Relaxed structures: In3Al3Sb2As4

Hydrostatic pressure was applied to In3Al3Sb2As4. The atoms and the lattice relaxed at each pressure.

In3Al3Sb2As4 (P3m1), relaxed in HSE06 (our DFT code):
{"group": "P3m1", "cell": {"a": 4.285, "c": 20.946}, "sites": [["Al", "1b", "1/3", "2/3", 0.2815], ["Al", "1c", "2/3", "1/3", 0.4529], ["Al", "1c", "2/3", "1/3", 0.961], ["As", "1a", 0, 0, 0.9945], ["As", "1b", "1/3", "2/3", 0.1644], ["As", "1b", "1/3", "2/3", 0.6751], ["As", "1c", "2/3", "1/3", 0.844], ["In", "1a", 0, 0, 0.1211], ["In", "1a", 0, 0, 0.6318], ["In", "1b", "1/3", "2/3", 0.801], ["Sb", "1a", 0, 0, 0.4969], ["Sb", "1c", "2/3", "1/3", 0.3257]]}

In3Al3Sb2As4 (P3m1), relaxed in MS0 (VASP):
{"group": "P3m1", "cell": {"a": 4.296, "c": 20.983}, "sites": [["Al", "1b", "1/3", "2/3", 0.2815], ["Al", "1c", "2/3", "1/3", 0.4532], ["Al", "1c", "2/3", "1/3", 0.961], ["As", "1a", 0, 0, 0.9947], ["As", "1b", "1/3", "2/3", 0.1645], ["As", "1b", "1/3", "2/3", 0.6748], ["As", "1c", "2/3", "1/3", 0.8438], ["In", "1a", 0, 0, 0.1214], ["In", "1a", 0, 0, 0.6314], ["In", "1b", "1/3", "2/3", 0.8006], ["Sb", "1a", 0, 0, 0.4972], ["Sb", "1c", "2/3", "1/3", 0.3258]]}

In3Al3Sb2As4 (P3m1), relaxed in r2SCAN+D4 (VASP):
{"group": "P3m1", "cell": {"a": 4.273, "c": 20.888}, "sites": [["Al", "1b", "1/3", "2/3", 0.281], ["Al", "1c", "2/3", "1/3", 0.4529], ["Al", "1c", "2/3", "1/3", 0.9612], ["As", "1a", 0, 0, 0.9941], ["As", "1b", "1/3", "2/3", 0.1642], ["As", "1b", "1/3", "2/3", 0.6754], ["As", "1c", "2/3", "1/3", 0.8443], ["In", "1a", 0, 0, 0.1208], ["In", "1a", 0, 0, 0.6321], ["In", "1b", "1/3", "2/3", 0.8012], ["Sb", "1a", 0, 0, 0.4972], ["Sb", "1c", "2/3", "1/3", 0.3256]]}

In3Al3Sb2As4 (P3m1), at 1 GPa, relaxed in HSE06 (our DFT code):
{"group": "P3m1", "cell": {"a": 4.262, "c": 20.835}, "sites": [["Al", "1b", "1/3", "2/3", 0.2814], ["Al", "1c", "2/3", "1/3", 0.4529], ["Al", "1c", "2/3", "1/3", 0.9612], ["As", "1a", 0, 0, 0.9944], ["As", "1b", "1/3", "2/3", 0.1643], ["As", "1b", "1/3", "2/3", 0.6751], ["As", "1c", "2/3", "1/3", 0.844], ["In", "1a", 0, 0, 0.121], ["In", "1a", 0, 0, 0.6318], ["In", "1b", "1/3", "2/3", 0.801], ["Sb", "1a", 0, 0, 0.497], ["Sb", "1c", "2/3", "1/3", 0.3258]]}

In3Al3Sb2As4 (P3m1), at 1 GPa, relaxed in PBEsol (our DFT code):
{"group": "P3m1", "cell": {"a": 4.251, "c": 20.753}, "sites": [["Al", "1b", "1/3", "2/3", 0.2812], ["Al", "1c", "2/3", "1/3", 0.4531], ["Al", "1c", "2/3", "1/3", 0.9615], ["As", "1a", 0, 0, 0.9939], ["As", "1b", "1/3", "2/3", 0.1639], ["As", "1b", "1/3", "2/3", 0.6753], ["As", "1c", "2/3", "1/3", 0.844], ["In", "1a", 0, 0, 0.1207], ["In", "1a", 0, 0, 0.6321], ["In", "1b", "1/3", "2/3", 0.8011], ["Sb", "1a", 0, 0, 0.4974], ["Sb", "1c", "2/3", "1/3", 0.3258]]}

In3Al3Sb2As4 (P3m1), at 1 GPa, relaxed in r2SCAN (our DFT code):
{"group": "P3m1", "cell": {"a": 4.264, "c": 20.842}, "sites": [["Al", "1b", "1/3", "2/3", 0.2812], ["Al", "1c", "2/3", "1/3", 0.4529], ["Al", "1c", "2/3", "1/3", 0.9612], ["As", "1a", 0, 0, 0.9942], ["As", "1b", "1/3", "2/3", 0.1643], ["As", "1b", "1/3", "2/3", 0.6753], ["As", "1c", "2/3", "1/3", 0.8442], ["In", "1a", 0, 0, 0.1208], ["In", "1a", 0, 0, 0.632], ["In", "1b", "1/3", "2/3", 0.8011], ["Sb", "1a", 0, 0, 0.4971], ["Sb", "1c", "2/3", "1/3", 0.3257]]}

In3Al3Sb2As4 (P3m1), at 1 GPa, relaxed in MS0 (VASP):
{"group": "P3m1", "cell": {"a": 4.272, "c": 20.885}, "sites": [["Al", "1b", "1/3", "2/3", 0.2811], ["Al", "1c", "2/3", "1/3", 0.4536], ["Al", "1c", "2/3", "1/3", 0.9607], ["As", "1a", 0, 0, 0.9939], ["As", "1b", "1/3", "2/3", 0.1639], ["As", "1b", "1/3", "2/3", 0.6754], ["As", "1c", "2/3", "1/3", 0.8436], ["In", "1a", 0, 0, 0.1203], ["In", "1a", 0, 0, 0.6326], ["In", "1b", "1/3", "2/3", 0.8008], ["Sb", "1a", 0, 0, 0.4982], ["Sb", "1c", "2/3", "1/3", 0.326]]}

In3Al3Sb2As4 (P3m1), at 1 GPa, relaxed in r2SCAN+D4 (VASP):
{"group": "P3m1", "cell": {"a": 4.251, "c": 20.783}, "sites": [["Al", "1b", "1/3", "2/3", 0.281], ["Al", "1c", "2/3", "1/3", 0.453], ["Al", "1c", "2/3", "1/3", 0.9613], ["As", "1a", 0, 0, 0.994], ["As", "1b", "1/3", "2/3", 0.1641], ["As", "1b", "1/3", "2/3", 0.6754], ["As", "1c", "2/3", "1/3", 0.8443], ["In", "1a", 0, 0, 0.1207], ["In", "1a", 0, 0, 0.6321], ["In", "1b", "1/3", "2/3", 0.8012], ["Sb", "1a", 0, 0, 0.4972], ["Sb", "1c", "2/3", "1/3", 0.3257]]}

In3Al3Sb2As4 (P3m1), at 2 GPa, relaxed in HSE06 (our DFT code):
{"group": "P3m1", "cell": {"a": 4.24, "c": 20.732}, "sites": [["Al", "1b", "1/3", "2/3", 0.2814], ["Al", "1c", "2/3", "1/3", 0.4529], ["Al", "1c", "2/3", "1/3", 0.9613], ["As", "1a", 0, 0, 0.9942], ["As", "1b", "1/3", "2/3", 0.1643], ["As", "1b", "1/3", "2/3", 0.6751], ["As", "1c", "2/3", "1/3", 0.8441], ["In", "1a", 0, 0, 0.1209], ["In", "1a", 0, 0, 0.6318], ["In", "1b", "1/3", "2/3", 0.801], ["Sb", "1a", 0, 0, 0.4971], ["Sb", "1c", "2/3", "1/3", 0.3258]]}

In3Al3Sb2As4 (P3m1), at 2 GPa, relaxed in PBEsol (our DFT code):
{"group": "P3m1", "cell": {"a": 4.229, "c": 20.647}, "sites": [["Al", "1b", "1/3", "2/3", 0.2812], ["Al", "1c", "2/3", "1/3", 0.4531], ["Al", "1c", "2/3", "1/3", 0.9616], ["As", "1a", 0, 0, 0.9937], ["As", "1b", "1/3", "2/3", 0.1638], ["As", "1b", "1/3", "2/3", 0.6753], ["As", "1c", "2/3", "1/3", 0.8441], ["In", "1a", 0, 0, 0.1205], ["In", "1a", 0, 0, 0.6321], ["In", "1b", "1/3", "2/3", 0.8012], ["Sb", "1a", 0, 0, 0.4975], ["Sb", "1c", "2/3", "1/3", 0.3258]]}

In3Al3Sb2As4 (P3m1), at 2 GPa, relaxed in r2SCAN (our DFT code):
{"group": "P3m1", "cell": {"a": 4.242, "c": 20.739}, "sites": [["Al", "1b", "1/3", "2/3", 0.2812], ["Al", "1c", "2/3", "1/3", 0.4529], ["Al", "1c", "2/3", "1/3", 0.9614], ["As", "1a", 0, 0, 0.994], ["As", "1b", "1/3", "2/3", 0.1642], ["As", "1b", "1/3", "2/3", 0.6753], ["As", "1c", "2/3", "1/3", 0.8443], ["In", "1a", 0, 0, 0.1207], ["In", "1a", 0, 0, 0.632], ["In", "1b", "1/3", "2/3", 0.8011], ["Sb", "1a", 0, 0, 0.4971], ["Sb", "1c", "2/3", "1/3", 0.3257]]}

In3Al3Sb2As4 (P3m1), at 2 GPa, relaxed in MS0 (VASP):
{"group": "P3m1", "cell": {"a": 4.249, "c": 20.783}, "sites": [["Al", "1b", "1/3", "2/3", 0.2811], ["Al", "1c", "2/3", "1/3", 0.4536], ["Al", "1c", "2/3", "1/3", 0.9609], ["As", "1a", 0, 0, 0.9938], ["As", "1b", "1/3", "2/3", 0.1639], ["As", "1b", "1/3", "2/3", 0.6753], ["As", "1c", "2/3", "1/3", 0.8437], ["In", "1a", 0, 0, 0.1203], ["In", "1a", 0, 0, 0.6324], ["In", "1b", "1/3", "2/3", 0.8008], ["Sb", "1a", 0, 0, 0.4982], ["Sb", "1c", "2/3", "1/3", 0.326]]}

In3Al3Sb2As4 (P3m1), at 2 GPa, relaxed in r2SCAN+D4 (VASP):
{"group": "P3m1", "cell": {"a": 4.23, "c": 20.681}, "sites": [["Al", "1b", "1/3", "2/3", 0.2809], ["Al", "1c", "2/3", "1/3", 0.453], ["Al", "1c", "2/3", "1/3", 0.9615], ["As", "1a", 0, 0, 0.9939], ["As", "1b", "1/3", "2/3", 0.164], ["As", "1b", "1/3", "2/3", 0.6755], ["As", "1c", "2/3", "1/3", 0.8444], ["In", "1a", 0, 0, 0.1205], ["In", "1a", 0, 0, 0.6321], ["In", "1b", "1/3", "2/3", 0.8012], ["Sb", "1a", 0, 0, 0.4973], ["Sb", "1c", "2/3", "1/3", 0.3257]]}

In3Al3Sb2As4 (P3m1), at 3 GPa, relaxed in HSE06 (our DFT code):
{"group": "P3m1", "cell": {"a": 4.22, "c": 20.636}, "sites": [["Al", "1b", "1/3", "2/3", 0.2814], ["Al", "1c", "2/3", "1/3", 0.4529], ["Al", "1c", "2/3", "1/3", 0.9615], ["As", "1a", 0, 0, 0.9941], ["As", "1b", "1/3", "2/3", 0.1642], ["As", "1b", "1/3", "2/3", 0.6752], ["As", "1c", "2/3", "1/3", 0.8442], ["In", "1a", 0, 0, 0.1208], ["In", "1a", 0, 0, 0.6318], ["In", "1b", "1/3", "2/3", 0.801], ["Sb", "1a", 0, 0, 0.4972], ["Sb", "1c", "2/3", "1/3", 0.3259]]}

In3Al3Sb2As4 (P3m1), at 3 GPa, relaxed in PBEsol (our DFT code):
{"group": "P3m1", "cell": {"a": 4.208, "c": 20.547}, "sites": [["Al", "1b", "1/3", "2/3", 0.2811], ["Al", "1c", "2/3", "1/3", 0.4531], ["Al", "1c", "2/3", "1/3", 0.9618], ["As", "1a", 0, 0, 0.9936], ["As", "1b", "1/3", "2/3", 0.1637], ["As", "1b", "1/3", "2/3", 0.6753], ["As", "1c", "2/3", "1/3", 0.8442], ["In", "1a", 0, 0, 0.1204], ["In", "1a", 0, 0, 0.6321], ["In", "1b", "1/3", "2/3", 0.8012], ["Sb", "1a", 0, 0, 0.4975], ["Sb", "1c", "2/3", "1/3", 0.3258]]}

In3Al3Sb2As4 (P3m1), at 3 GPa, relaxed in r2SCAN (our DFT code):
{"group": "P3m1", "cell": {"a": 4.221, "c": 20.643}, "sites": [["Al", "1b", "1/3", "2/3", 0.2811], ["Al", "1c", "2/3", "1/3", 0.453], ["Al", "1c", "2/3", "1/3", 0.9615], ["As", "1a", 0, 0, 0.9939], ["As", "1b", "1/3", "2/3", 0.1641], ["As", "1b", "1/3", "2/3", 0.6754], ["As", "1c", "2/3", "1/3", 0.8444], ["In", "1a", 0, 0, 0.1206], ["In", "1a", 0, 0, 0.6319], ["In", "1b", "1/3", "2/3", 0.8011], ["Sb", "1a", 0, 0, 0.4972], ["Sb", "1c", "2/3", "1/3", 0.3258]]}

In3Al3Sb2As4 (P3m1), at 3 GPa, relaxed in MS0 (VASP):
{"group": "P3m1", "cell": {"a": 4.228, "c": 20.688}, "sites": [["Al", "1b", "1/3", "2/3", 0.2811], ["Al", "1c", "2/3", "1/3", 0.4536], ["Al", "1c", "2/3", "1/3", 0.9611], ["As", "1a", 0, 0, 0.9938], ["As", "1b", "1/3", "2/3", 0.1639], ["As", "1b", "1/3", "2/3", 0.6753], ["As", "1c", "2/3", "1/3", 0.8438], ["In", "1a", 0, 0, 0.1203], ["In", "1a", 0, 0, 0.6322], ["In", "1b", "1/3", "2/3", 0.8007], ["Sb", "1a", 0, 0, 0.4982], ["Sb", "1c", "2/3", "1/3", 0.3261]]}

In3Al3Sb2As4 (P3m1), at 3 GPa, relaxed in r2SCAN+D4 (VASP):
{"group": "P3m1", "cell": {"a": 4.21, "c": 20.588}, "sites": [["Al", "1b", "1/3", "2/3", 0.2809], ["Al", "1c", "2/3", "1/3", 0.453], ["Al", "1c", "2/3", "1/3", 0.9616], ["As", "1a", 0, 0, 0.9937], ["As", "1b", "1/3", "2/3", 0.164], ["As", "1b", "1/3", "2/3", 0.6755], ["As", "1c", "2/3", "1/3", 0.8445], ["In", "1a", 0, 0, 0.1204], ["In", "1a", 0, 0, 0.632], ["In", "1b", "1/3", "2/3", 0.8012], ["Sb", "1a", 0, 0, 0.4974], ["Sb", "1c", "2/3", "1/3", 0.3257]]}

In3Al3Sb2As4 (P3m1), at 4 GPa, relaxed in HSE06 (our DFT code):
{"group": "P3m1", "cell": {"a": 4.201, "c": 20.546}, "sites": [["Al", "1b", "1/3", "2/3", 0.2813], ["Al", "1c", "2/3", "1/3", 0.4529], ["Al", "1c", "2/3", "1/3", 0.9616], ["As", "1a", 0, 0, 0.9939], ["As", "1b", "1/3", "2/3", 0.1641], ["As", "1b", "1/3", "2/3", 0.6752], ["As", "1c", "2/3", "1/3", 0.8443], ["In", "1a", 0, 0, 0.1207], ["In", "1a", 0, 0, 0.6318], ["In", "1b", "1/3", "2/3", 0.8011], ["Sb", "1a", 0, 0, 0.4972], ["Sb", "1c", "2/3", "1/3", 0.3259]]}

In3Al3Sb2As4 (P3m1), at 4 GPa, relaxed in PBEsol (our DFT code):
{"group": "P3m1", "cell": {"a": 4.189, "c": 20.454}, "sites": [["Al", "1b", "1/3", "2/3", 0.2811], ["Al", "1c", "2/3", "1/3", 0.4531], ["Al", "1c", "2/3", "1/3", 0.962], ["As", "1a", 0, 0, 0.9934], ["As", "1b", "1/3", "2/3", 0.1637], ["As", "1b", "1/3", "2/3", 0.6754], ["As", "1c", "2/3", "1/3", 0.8443], ["In", "1a", 0, 0, 0.1203], ["In", "1a", 0, 0, 0.6321], ["In", "1b", "1/3", "2/3", 0.8013], ["Sb", "1a", 0, 0, 0.4976], ["Sb", "1c", "2/3", "1/3", 0.3258]]}

In3Al3Sb2As4 (P3m1), at 4 GPa, relaxed in r2SCAN (our DFT code):
{"group": "P3m1", "cell": {"a": 4.202, "c": 20.552}, "sites": [["Al", "1b", "1/3", "2/3", 0.2811], ["Al", "1c", "2/3", "1/3", 0.4529], ["Al", "1c", "2/3", "1/3", 0.9616], ["As", "1a", 0, 0, 0.9938], ["As", "1b", "1/3", "2/3", 0.1641], ["As", "1b", "1/3", "2/3", 0.6754], ["As", "1c", "2/3", "1/3", 0.8445], ["In", "1a", 0, 0, 0.1205], ["In", "1a", 0, 0, 0.6319], ["In", "1b", "1/3", "2/3", 0.8012], ["Sb", "1a", 0, 0, 0.4973], ["Sb", "1c", "2/3", "1/3", 0.3258]]}

In3Al3Sb2As4 (P3m1), at 4 GPa, relaxed in MS0 (VASP):
{"group": "P3m1", "cell": {"a": 4.209, "c": 20.597}, "sites": [["Al", "1b", "1/3", "2/3", 0.2811], ["Al", "1c", "2/3", "1/3", 0.4536], ["Al", "1c", "2/3", "1/3", 0.9612], ["As", "1a", 0, 0, 0.9937], ["As", "1b", "1/3", "2/3", 0.1638], ["As", "1b", "1/3", "2/3", 0.6753], ["As", "1c", "2/3", "1/3", 0.8439], ["In", "1a", 0, 0, 0.1202], ["In", "1a", 0, 0, 0.6321], ["In", "1b", "1/3", "2/3", 0.8007], ["Sb", "1a", 0, 0, 0.4982], ["Sb", "1c", "2/3", "1/3", 0.3261]]}

In3Al3Sb2As4 (P3m1), at 4 GPa, relaxed in r2SCAN+D4 (VASP):
{"group": "P3m1", "cell": {"a": 4.191, "c": 20.499}, "sites": [["Al", "1b", "1/3", "2/3", 0.2809], ["Al", "1c", "2/3", "1/3", 0.453], ["Al", "1c", "2/3", "1/3", 0.9617], ["As", "1a", 0, 0, 0.9936], ["As", "1b", "1/3", "2/3", 0.1639], ["As", "1b", "1/3", "2/3", 0.6755], ["As", "1c", "2/3", "1/3", 0.8446], ["In", "1a", 0, 0, 0.1203], ["In", "1a", 0, 0, 0.632], ["In", "1b", "1/3", "2/3", 0.8013], ["Sb", "1a", 0, 0, 0.4974], ["Sb", "1c", "2/3", "1/3", 0.3258]]}
